Relaxed structures: BaSrBi2S5

Shear strain was applied to BaSrBi2S5 between [100] and [010]. The strain is the decrease of the right angle between them, in hundredths of a radian. Indices refer to the conventional cell of the ordered crystal (Cm). Only the atoms relaxed in the strained cells.

BaSrBi2S5 (Cm), +1.2% shear strain between [100] and [010], relaxed in r2SCAN:
9
Lattice="7.216 -2.6144 -0.0069 7.2479 2.7012 -0.0069 -4.9052 -0.0294 6.9185" pbc="T T T"
S 4.757 0.03 0.549
Bi 11.93 0.081 1.288
Ba 7.659 0.036 1.865
S -0.579 -0.004 3.467
S 10.206 0.074 3.534
Sr 1.906 0.014 5.128
Bi -2.356 -0.02 5.55
S 4.79 0.023 6.293
S 9.48 0.051 6.85

BaSrBi2S5 (Cm), +1.2% shear strain between [100] and [010], relaxed in PBEsol:
9
Lattice="7.1397 -2.5878 -0.0002 7.1713 2.6737 -0.0002 -4.847 -0.0291 6.8383" pbc="T T T"
S 4.73 0.032 0.52
Bi 11.795 0.079 1.301
Ba 7.574 0.036 1.846
S -0.558 -0.004 3.401
S 10.079 0.069 3.517
Sr 1.893 0.015 5.062
Bi -2.322 -0.02 5.504
S 4.726 0.023 6.261
S 9.402 0.053 6.777

BaSrBi2S5 (Cm), +2.4% shear strain between [100] and [010], relaxed in r2SCAN:
9
Lattice="7.2 -2.571 -0.0069 7.2639 2.7445 -0.0069 -4.9052 -0.0588 6.9185" pbc="T T T"
S 4.756 0.06 0.551
Bi 11.931 0.163 1.289
Ba 7.66 0.073 1.865
S -0.579 -0.007 3.467
S 10.206 0.149 3.534
Sr 1.905 0.028 5.129
Bi -2.356 -0.039 5.549
S 4.79 0.045 6.292
S 9.48 0.102 6.85

BaSrBi2S5 (Cm), +2.4% shear strain between [100] and [010], relaxed in PBEsol:
9
Lattice="7.1239 -2.5449 -0.0002 7.1871 2.7166 -0.0002 -4.847 -0.0582 6.8383" pbc="T T T"
S 4.73 0.064 0.521
Bi 11.796 0.158 1.301
Ba 7.575 0.073 1.846
S -0.558 -0.008 3.401
S 10.079 0.139 3.517
Sr 1.893 0.031 5.063
Bi -2.322 -0.039 5.503
S 4.726 0.046 6.259
S 9.401 0.105 6.777

BaSrBi2S5 (Cm), +3.6% shear strain between [100] and [010], relaxed in r2SCAN:
9
Lattice="7.1841 -2.5277 -0.0068 7.2798 2.7879 -0.0069 -4.9052 -0.0881 6.9185" pbc="T T T"
S 4.755 0.09 0.553
Bi 11.933 0.245 1.29
Ba 7.662 0.109 1.864
S -0.58 -0.011 3.466
S 10.206 0.224 3.534
Sr 1.904 0.042 5.131
Bi -2.356 -0.059 5.548
S 4.789 0.068 6.289
S 9.479 0.152 6.85

BaSrBi2S5 (Cm), +3.6% shear strain between [100] and [010], relaxed in PBEsol:
9
Lattice="7.1081 -2.5019 -0.0002 7.2028 2.7595 -0.0002 -4.847 -0.0872 6.8383" pbc="T T T"
S 4.729 0.096 0.523
Bi 11.797 0.237 1.302
Ba 7.576 0.109 1.845
S -0.558 -0.012 3.4
S 10.079 0.209 3.517
Sr 1.891 0.046 5.065
Bi -2.322 -0.059 5.502
S 4.726 0.069 6.257
S 9.401 0.158 6.777
